Relaxed structures: SrNi4O8

In SrNi4O8, one Ni atom in 8 (site 1 of 2) was replaced by Si or Sn. All runs used one cell of 26 atoms, in which the atoms and the lattice relaxed.

Si substituting for Ni (site 1 of 2) in SrNi4O8 (R-3m), 1 in 8, spin-polarized, relaxed in PBEsol:
{"group": "R-3", "cell": {"a": 5.613, "c": 34.686}, "sites": [["Ni", "3b", 0, 0, 0.5], ["Ni", "9d", 0, 0.5, 0.5], ["Ni", "9e", 0, 0.5, 0], ["O", "6c", 0, 0, 0.139], ["O", "6c", 0, 0, 0.3595], ["O", "18f", 0.0104, 0.5052, 0.8615], ["O", "18f", 0.0234, 0.5233, 0.6383], ["Si", "3a", 0, 0, 0], ["Sr", "6c", 0, 0, 0.2521]]}

Si substituting for Ni (site 1 of 2) in SrNi4O8 (R-3m), 1 in 8, spin-polarized, relaxed in r2SCAN:
{"group": "R-3", "cell": {"a": 5.618, "c": 35.139}, "sites": [["Ni", "3a", 0, 0, 0], ["Ni", "9d", 0, 0.5, 0.5], ["Ni", "9e", 0, 0.5, 0], ["O", "6c", 0, 0, 0.1407], ["O", "6c", 0, 0, 0.3606], ["O", "18f", 0.0182, 0.5091, 0.3615], ["O", "18f", 0.0241, 0.4987, 0.1387], ["Si", "3b", 0, 0, 0.5], ["Sr", "6c", 0, 0, 0.2479]]}

Sn substituting for Ni (site 1 of 2) in SrNi4O8 (R-3m), 1 in 8, spin-polarized, relaxed in PBEsol:
{"group": "C2/m", "cell": {"a": 10.084, "b": 5.701, "c": 12.272, "beta": 107.25}, "sites": [["Ni", "2a", 0, 0, 0], ["Ni", "2c", 0, 0, 0.5], ["Ni", "2d", 0, 0.5, 0.5], ["Ni", "4e", 0.25, 0.25, 0], ["Ni", "4f", 0.25, 0.25, 0.5], ["O", "4i", 0.135, 0.5, 0.4215], ["O", "4i", 0.1376, 0, 0.9233], ["O", "4i", 0.1466, 0.5, 0.9132], ["O", "4i", 0.1507, 0, 0.4149], ["O", "8j", 0.1113, 0.2314, 0.0926], ["O", "8j", 0.1141, 0.2441, 0.5791], ["Sn", "2b", 0, 0.5, 0], ["Sr", "4i", 0.2433, 0.5, 0.7462]]}
